Relaxed structures: LiTaO3

In LiTaO3, every Li atom was replaced by K or Ag. Each began in the structure of LiTaO3, and the atoms and the lattice relaxed within its symmetry.

LiTaO3 (R3c), relaxed in PBE (GPAW):
{"group": "R3c", "cell": {"a": 5.212, "c": 13.927}, "sites": [["Li", "6a", 0, 0, 0.2818], ["O", "18b", 0.0515, 0.3427, 0.0691], ["Ta", "6a", 0, 0, 0.4991]]}

AgTaO3 (R-3c), relaxed in PBEsol (VASP):
{"group": "R-3c", "cell": {"a": 5.477, "c": 13.82}, "sites": [["Ag", "6a", 0, 0, 0.25], ["O", "18e", 0, 0.4311, 0.25], ["Ta", "6b", 0, 0, 0]]}
